Relaxed structures: BaCaZnP2

In BaCaZnP2, every Zn atom was replaced by Cd or Hg. Each began in the structure of BaCaZnP2, and the atoms and the lattice relaxed within its symmetry.

BaCaZnP2 (Cmc21), relaxed in r2SCAN (VASP):
{"group": "Cmc2_1", "cell": {"a": 4.22, "b": 16.863, "c": 7.001}, "sites": [["Ba", "4a", 0, 0.2022, 0.5003], ["Ca", "4a", 0, 0.0254, 0.8026], ["P", "4a", 0, 0.1561, 0.0591], ["P", "4a", 0, 0.446, 0.0108], ["Zn", "4a", 0, 0.4118, 0.6434]]}

BaCaZnP2 (Cmc21), relaxed in PBEsol (Quantum ESPRESSO):
{"group": "Cmc2_1", "cell": {"a": 4.175, "b": 16.649, "c": 6.897}, "sites": [["Ba", "4a", 0, 0.2026, 0.4997], ["Ca", "4a", 0, 0.0256, 0.8026], ["P", "4a", 0, 0.1569, 0.058], ["P", "4a", 0, 0.4457, 0.0114], ["Zn", "4a", 0, 0.4115, 0.6445]]}

BaCaZnP2 (Cmc21), relaxed in SG4 (VASP):
{"group": "Cmc2_1", "cell": {"a": 4.176, "b": 16.596, "c": 6.901}, "sites": [["Ba", "4a", 0, 0.2029, 0.0017], ["Ca", "4a", 0, 0.0258, 0.6975], ["P", "4a", 0, 0.1571, 0.4408], ["P", "4a", 0, 0.4453, 0.4885], ["Zn", "4a", 0, 0.4113, 0.8552]]}

BaCaCdP2 (Cmc21), relaxed in PBEsol (Quantum ESPRESSO):
{"group": "Cmc2_1", "cell": {"a": 4.298, "b": 17.204, "c": 6.939}, "sites": [["Ba", "4a", 0, 0.1988, 0.0004], ["Ca", "4a", 0, 0.0279, 0.6876], ["Cd", "4a", 0, 0.4055, 0.8553], ["P", "4a", 0, 0.1667, 0.4623], ["P", "4a", 0, 0.4453, 0.4781]]}

BaCaCdP2 (Cmc21), relaxed in SG4 (VASP):
{"group": "Cmc2_1", "cell": {"a": 4.298, "b": 17.154, "c": 6.929}, "sites": [["Ba", "4a", 0, 0.1989, 0.0007], ["Ca", "4a", 0, 0.0278, 0.688], ["Cd", "4a", 0, 0.4053, 0.8556], ["P", "4a", 0, 0.1671, 0.4615], ["P", "4a", 0, 0.4449, 0.4779]]}

BaCaHgP2 (Cmc21), relaxed in PBEsol (Quantum ESPRESSO):
{"group": "Cmc2_1", "cell": {"a": 4.289, "b": 17.178, "c": 6.926}, "sites": [["Ba", "4a", 0, 0.1985, 0.0035], ["Ca", "4a", 0, 0.0267, 0.6856], ["Hg", "4a", 0, 0.4038, 0.8532], ["P", "4a", 0, 0.1673, 0.4671], ["P", "4a", 0, 0.4443, 0.4743]]}

BaCaHgP2 (Cmc21), relaxed in SG4 (VASP):
{"group": "Cmc2_1", "cell": {"a": 4.287, "b": 17.113, "c": 6.915}, "sites": [["Ba", "4a", 0, 0.1988, 0.0038], ["Ca", "4a", 0, 0.0267, 0.686], ["Hg", "4a", 0, 0.4037, 0.8536], ["P", "4a", 0, 0.1677, 0.466], ["P", "4a", 0, 0.4439, 0.4744]]}

BaCaCdP2 (Cmc21), held on the lattice of BaCaZnP2, relaxed in r2SCAN (VASP):
{"group": "Cmc2_1", "cell": {"a": 4.22, "b": 16.864, "c": 7.0}, "sites": [["Ba", "4a", 0, 0.1992, 0.0034], ["Ca", "4a", 0, 0.0294, 0.6887], ["Cd", "4a", 0, 0.4059, 0.8531], ["P", "4a", 0, 0.1674, 0.4602], ["P", "4a", 0, 0.4446, 0.4783]]}

BaCaCdP2 (Cmc21), held on the lattice of BaCaZnP2, relaxed in PBEsol (Quantum ESPRESSO):
{"group": "Cmc2_1", "cell": {"a": 4.175, "b": 16.649, "c": 6.898}, "sites": [["Ba", "4a", 0, 0.1992, 0.0048], ["Ca", "4a", 0, 0.0293, 0.688], ["Cd", "4a", 0, 0.4057, 0.8529], ["P", "4a", 0, 0.1682, 0.4613], ["P", "4a", 0, 0.4443, 0.4768]]}

BaCaCdP2 (Cmc21), held on the lattice of BaCaZnP2, relaxed in SG4 (VASP):
{"group": "Cmc2_1", "cell": {"a": 4.175, "b": 16.596, "c": 6.902}, "sites": [["Ba", "4a", 0, 0.1994, 0.494], ["Ca", "4a", 0, 0.0296, 0.8119], ["Cd", "4a", 0, 0.4055, 0.6472], ["P", "4a", 0, 0.1687, 0.04], ["P", "4a", 0, 0.444, 0.0232]]}
